Relaxed structures: BaSrZr2S6

Hydrostatic pressure was applied to BaSrZr2S6. The atoms and the lattice relaxed at each pressure.

BaSrZr2S6 (P-6m2), at 0.5 GPa, relaxed in PBEsol (GPAW):
{"group": "P-6m2", "cell": {"a": 6.684, "c": 6.111}, "sites": [["Ba", "1c", "1/3", "2/3", 0], ["S", "3j", 0.3177, 0.1589, 0], ["S", "3k", 0.0154, 0.5077, 0.5], ["Sr", "1b", 0, 0, 0.5], ["Zr", "2i", "2/3", "1/3", 0.2499]]}

BaSrZr2S6 (P-6m2), at 1 GPa, relaxed in PBEsol (GPAW):
{"group": "P-6m2", "cell": {"a": 6.662, "c": 6.093}, "sites": [["Ba", "1c", "1/3", "2/3", 0], ["S", "3j", 0.3166, 0.1583, 0], ["S", "3k", 0.0164, 0.5082, 0.5], ["Sr", "1b", 0, 0, 0.5], ["Zr", "2i", "2/3", "1/3", 0.2499]]}

BaSrZr2S6 (P-6m2), at 2 GPa, relaxed in PBEsol (GPAW):
{"group": "P-6m2", "cell": {"a": 6.619, "c": 6.056}, "sites": [["Ba", "1c", "1/3", "2/3", 0], ["S", "3j", 0.3144, 0.1572, 0], ["S", "3k", 0.0186, 0.5093, 0.5], ["Sr", "1b", 0, 0, 0.5], ["Zr", "2i", "2/3", "1/3", 0.2499]]}
